Trigonal BaSrMg4As4 from first principles

This crystal was built from BaMg2Bi2 (P-3m1) by making a 1 + 1 superlattice of Ba and Sr (0001) planes, then replacing Bi by As.

We optimised the atoms and lattice with plane-wave PBE in VASP, keeping the symmetry. We then ran the hybrid HSE06@PBE (GPAW) and GLLB-SC (GPAW) on the result. For comparison we relaxed it with the machine-learned potential PET-MAD-S 1.6.

Computing times, on virtual CPUs of a shared server
Method | k-points | One run
PBE (VASP) | 8×8×2 | not given
GLLB-SC (GPAW) | 8×8×2 | 2.3 min on 2 CPUs
HSE06@PBE (GPAW) | 4×4×1 | 96 s on 2 CPUs
PET-MAD-S 1.6 | n/a | under 1 s on 1 CPU
One run is the wall time to compute the 10-atom cell from scratch, at fixed geometry with those k-points, plus any analysis of its bands, orbitals and charges, which differs between methods.

The crystal is trigonal (P-3m1). Its primitive cell in extended XYZ format, in Å:
10
Lattice="3.8797 0 -2.24 -3.8797 0 -2.24 0 15.2401 0" pbc="T T T"
Mg 1.293 2.752 -2.24
Mg 1.293 10.576 -2.24
Mg -1.293 4.665 -2.24
Mg -1.293 12.489 -2.24
Sr 0 0 0
Ba 0 7.62 0
As -1.293 1.934 -2.24
As -1.293 9.762 -2.24
As 1.293 5.478 -2.24
As 1.293 13.306 -2.24

Property | Method and value
Band gap (eV) | PBE gives 1.11, HSE06@PBE gives 1.76, GLLB-SC gives 2.39
Formation energy (eV/atom) | PBE gives −0.956, PET-MAD-S 1.6 gives −1.165
Volume per atom (Å³) | PBE gives 26.49, PET-MAD-S 1.6 gives 26.05
Bulk modulus (GPa) | PET-MAD-S 1.6 gives 47
Harmonic-mean electron mass (m_e) | PBE gives 0.475, GLLB-SC gives 0.503
Harmonic-mean hole mass (m_e) | PBE gives 0.25, GLLB-SC gives 0.33
Highest TO phonon at Γ (cm⁻¹) | PBE gives 287, PET-MAD-S 1.6 gives 296

In PBE the gap is indirect; the valence edge is mainly As p.

At 0 K, PBE finds no imaginary vibration at the zone centre.